Relaxed structures: MgCe2Cu2

Films of MgCe2Cu2 with (100) faces were cut to different thicknesses. Each has the bulk's composition, and bare surfaces. The in-plane lattice was held at the bulk's, and all atoms relaxed.

MgCe2Cu2 (P4/mbm), spin-polarized, relaxed in PBEsol (our DFT code):
{"group": "P4/mbm", "cell": {"a": 7.687, "c": 3.619}, "sites": [["Ce", "4g", 0.1747, 0.6747, 0], ["Cu", "4h", 0.1205, 0.3795, 0.5], ["Mg", "2b", 0, 0, 0.5]]}

MgCe2Cu2 (P4/mbm), spin-polarized, relaxed in r2SCAN (VASP) (doubtful):
{"group": "P4/mbm", "cell": {"a": 7.891, "c": 3.739}, "sites": [["Ce", "4g", 0.1707, 0.6707, 0], ["Cu", "4h", 0.1195, 0.3805, 0.5], ["Mg", "2b", 0, 0, 0.5]]}

The (100) surface of MgCe2Cu2 (P4/mbm), 3.9 Å film, spin-polarized, relaxed in PBEsol (our DFT code) (doubtful):
5
Lattice="7.6867 0 0 0 3.6188 0 0 0 15.6953" pbc="T T F"
Ce 4.846 0 6.564
Cu 2.582 1.809 7.068
Mg 0 1.809 7.848
Cu 5.104 1.809 8.627
Ce 2.841 0 9.131

The (100) surface of MgCe2Cu2 (P4/mbm), 7.7 Å film, spin-polarized, relaxed in PBEsol (our DFT code):
10
Lattice="7.6867 0 0 0 3.6188 0 0 0 19.5497" pbc="T T F"
Ce 5.056 0 6.6
Cu 2.824 1.809 7.074
Mg 0.127 1.809 7.75
Cu 4.809 1.809 8.743
Ce 2.558 0 9.271
Ce 6.401 0 10.279
Cu 0.966 1.809 10.807
Mg 3.97 1.809 11.8
Cu 6.667 1.809 12.475
Ce 1.212 0 12.949
